Relaxed structures: ScRhSi

In ScRhSi, every Si atom was replaced by Ga, Sn or Pb. Each began in the structure of ScRhSi, and the atoms and the lattice relaxed within its symmetry.

ScRhSi (Pnma), relaxed in r2SCAN:
{"group": "Pnma", "cell": {"a": 6.507, "b": 4.06, "c": 7.225}, "sites": [["Rh", "4c", 0.1558, 0.25, 0.4367], ["Sc", "4c", 0.0077, 0.25, 0.8093], ["Si", "4c", 0.2128, 0.75, 0.6137]]}

ScRhSi (Pnma), relaxed in PBEsol:
{"group": "Pnma", "cell": {"a": 6.452, "b": 4.035, "c": 7.193}, "sites": [["Rh", "4c", 0.1559, 0.25, 0.437], ["Sc", "4c", 0.0085, 0.25, 0.8105], ["Si", "4c", 0.2143, 0.75, 0.6147]]}

ScRhSi (Pnma), relaxed in r2SCAN+SOC:
{"group": "Pnma", "cell": {"a": 6.51, "b": 4.061, "c": 7.219}, "sites": [["Rh", "4c", 0.1557, 0.25, 0.4368], ["Sc", "4c", 0.0074, 0.25, 0.8095], ["Si", "4c", 0.2127, 0.75, 0.6137]]}

ScRhSi (Pnma), relaxed in HSE06:
{"group": "Pnma", "cell": {"a": 6.451, "b": 4.055, "c": 7.241}, "sites": [["Rh", "4c", 0.1564, 0.25, 0.4399], ["Sc", "4c", 0.0079, 0.25, 0.808], ["Si", "4c", 0.2113, 0.75, 0.6154]]}

ScRhGa (Pnma), relaxed in r2SCAN+SOC:
{"group": "Pnma", "cell": {"a": 6.657, "b": 4.326, "c": 7.058}, "sites": [["Ga", "4c", 0.2097, 0.75, 0.6095], ["Rh", "4c", 0.1635, 0.25, 0.4424], ["Sc", "4c", 0.0075, 0.75, 0.1952]]}

ScRhGa (Pnma), relaxed in HSE06:
{"group": "Pnma", "cell": {"a": 6.659, "b": 4.365, "c": 7.0}, "sites": [["Ga", "4c", 0.2077, 0.75, 0.6093], ["Rh", "4c", 0.1628, 0.25, 0.4447], ["Sc", "4c", 0.0093, 0.75, 0.1941]]}

ScRhSn (Pnma), relaxed in PBEsol:
{"group": "Pnma", "cell": {"a": 6.692, "b": 4.457, "c": 7.606}, "sites": [["Rh", "4c", 0.155, 0.25, 0.4397], ["Sc", "4c", 0.0006, 0.25, 0.7778], ["Sn", "4c", 0.2392, 0.75, 0.6037]]}

ScRhSn (Pnma), relaxed in r2SCAN+SOC:
{"group": "Pnma", "cell": {"a": 6.817, "b": 4.486, "c": 7.607}, "sites": [["Rh", "4c", 0.1533, 0.25, 0.4409], ["Sc", "4c", 0.0023, 0.75, 0.22], ["Sn", "4c", 0.234, 0.75, 0.6052]]}

ScRhSn (Pnma), relaxed in HSE06:
{"group": "Pnma", "cell": {"a": 6.787, "b": 4.502, "c": 7.562}, "sites": [["Rh", "4c", 0.1539, 0.25, 0.448], ["Sc", "4c", 0.0065, 0.75, 0.2175], ["Sn", "4c", 0.2306, 0.75, 0.6106]]}

ScRhPb (Pnma), relaxed in PBEsol:
{"group": "Pnma", "cell": {"a": 6.664, "b": 4.397, "c": 8.045}, "sites": [["Pb", "4c", 0.2205, 0.25, 0.0879], ["Rh", "4c", 0.1426, 0.25, 0.4245], ["Sc", "4c", 0.0223, 0.25, 0.747]]}

ScRhPb (Pnma), relaxed in r2SCAN+SOC:
{"group": "Pnma", "cell": {"a": 6.907, "b": 4.439, "c": 7.938}, "sites": [["Pb", "4c", 0.2343, 0.25, 0.0912], ["Rh", "4c", 0.1367, 0.25, 0.4283], ["Sc", "4c", 0.0144, 0.25, 0.7545]]}

ScRhPb (Pnma), relaxed in HSE06:
{"group": "Pnma", "cell": {"a": 6.816, "b": 4.452, "c": 7.96}, "sites": [["Pb", "4c", 0.2328, 0.25, 0.0919], ["Rh", "4c", 0.1401, 0.25, 0.4306], ["Sc", "4c", 0.0138, 0.25, 0.7513]]}

ScRhGa (Pnma), held on the lattice of ScRhSi, relaxed in r2SCAN:
{"group": "Pnma", "cell": {"a": 6.507, "b": 4.06, "c": 7.225}, "sites": [["Ga", "4c", 0.2157, 0.75, 0.613], ["Rh", "4c", 0.1646, 0.25, 0.4374], ["Sc", "4c", 0.0076, 0.25, 0.807]]}

ScRhGa (Pnma), held on the lattice of ScRhSi, relaxed in PBEsol:
{"group": "Pnma", "cell": {"a": 6.452, "b": 4.034, "c": 7.193}, "sites": [["Ga", "4c", 0.2183, 0.75, 0.6144], ["Rh", "4c", 0.1632, 0.25, 0.4382], ["Sc", "4c", 0.0088, 0.25, 0.8076]]}

ScRhGa (Pnma), held on the lattice of ScRhSi, relaxed in r2SCAN+SOC:
{"group": "Pnma", "cell": {"a": 6.51, "b": 4.061, "c": 7.219}, "sites": [["Ga", "4c", 0.2158, 0.75, 0.6131], ["Rh", "4c", 0.1643, 0.25, 0.4376], ["Sc", "4c", 0.0078, 0.25, 0.8071]]}

ScRhGa (Pnma), held on the lattice of ScRhSi, relaxed in HSE06:
{"group": "Pnma", "cell": {"a": 6.452, "b": 4.054, "c": 7.241}, "sites": [["Ga", "4c", 0.2149, 0.75, 0.613], ["Rh", "4c", 0.1667, 0.25, 0.4382], ["Sc", "4c", 0.0091, 0.25, 0.8068]]}
